Relaxed structures: PtSeTe

The amount of P in PtSeTe was varied, by putting it in place of one Se atom in cells of 27, 18 and 12 atoms. In each cell the atoms and the lattice relaxed.

P substituting for Se in PtSeTe (P3m1), 11.1% P, relaxed in PBE+D3(BJ) (VASP):
{"group": "R3m", "cell": {"a": 11.734, "c": 14.622}, "sites": [["P", "3a", 0, 0, 0.0321], ["Pt", "9b", 0.1087, 0.2173, 0.105], ["Pt", "9b", 0.1099, 0.5549, 0.1084], ["Pt", "9b", 0.111, 0.222, 0.7749], ["Se", "3a", 0, 0, 0.3573], ["Se", "3a", 0, 0, 0.6897], ["Se", "18c", 0.0003, 0.3327, 0.6885], ["Te", "9b", 0.2191, 0.1095, 0.8714], ["Te", "9b", 0.2207, 0.1103, 0.2011], ["Te", "9b", 0.2218, 0.4437, 0.2025]]}

P substituting for Se in PtSeTe (P3m1), 16.7% P, relaxed in PBE+D3(BJ) (VASP):
{"group": "P31m", "cell": {"a": 6.759, "c": 9.742}, "sites": [["P", "1a", 0, 0, 0.12], ["Pt", "3c", 0, 0.3263, 0.0104], ["Pt", "3c", 0, 0.3347, 0.5026], ["Se", "1a", 0, 0, 0.6311], ["Se", "2b", "1/3", "2/3", 0.1372], ["Se", "2b", "1/3", "2/3", 0.6316], ["Te", "3c", 0, 0.6679, 0.866], ["Te", "3c", 0, 0.6719, 0.3581]]}

P substituting for Se in PtSeTe (P3m1), 25% P, relaxed in PBE+D3(BJ) (VASP):
12
Lattice="-3.8986 0.0091 4.8422 3.8986 0.0091 4.8422 -3.8986 6.7399 0.0125" pbc="T T T"
Te -3.899 6.729 1.323
Te -1.935 3.384 1.353
Se -1.944 1.139 3.539
Se 1.944 1.139 3.539
Se -3.899 4.498 3.537
P 0 4.516 3.693
Pt -3.899 2.256 4.785
Pt 0 2.304 4.788
Pt -5.885 5.602 4.767
Pt -1.912 5.602 4.767
Te -1.964 3.393 6.196
Te -3.899 6.708 6.224
